Bi2FeAlS6 (R3)

This crystal was modelled from Bi2FeAlO6 (R3; itself made from BiFeO3 by substitution) by replacing O by S.

Method
The geometry is from PBEsol (GPAW, 800 eV cutoff) under symmetry constraints. Single-point runs followed with rSCAN (VASP).

Computing times, on virtual CPUs of a shared server
Method | k-points | One run
PBEsol (GPAW) | 5×5×5 | 3.6 min on 8 CPUs
rSCAN (VASP) | 5×5×5 | not given
HSE06 (VASP) | 3×3×3 | not given
One run is the wall time to compute the 10-atom cell from scratch, at fixed geometry with those k-points, plus any analysis of its bands, orbitals and charges, which differs between methods.

Spin-orbit coupling is left out of the properties listed below, though the crystal holds Bi. The formation energy's elemental references include the S8 molecule. In rSCAN, the valence edge lies off the points of symmetry and was only roughly located, which at times puts the hole mass 10% or more off. The spins were started parallel, and another order may lie lower.

Properties
Property | PBEsol | rSCAN
Band gap (eV) | 0.00 | 0.36
Formation energy (eV/atom) | −0.453 | n/a
Spin moment per atom (μB) | 0.50 | 0.50
Volume per atom (Å³) | 20.97 | n/a
Harmonic-mean hole mass (m_e) | n/a | 1.00

It has no band gap in PBEsol.

Structure
Trigonal, R3 (No. 146, hexagonal axes), with a = 6.599 Å, c = 16.680 Å
S 9b (0.3417, 0.2641, 0.2142), 9b (0.0129, 0.4143, 0.0475)
Al 3a (0, 0, 0.2871)
Fe 3a (0, 0, 0.7796)
Bi 3a (0, 0, 0.4992), 3a (0, 0, 0.9951)

Al has 6 S at 2.38 to 2.48 Å; Fe has 6 S at 2.34 to 2.58 Å; Bi has 6 S at 2.73 to 2.83 Å.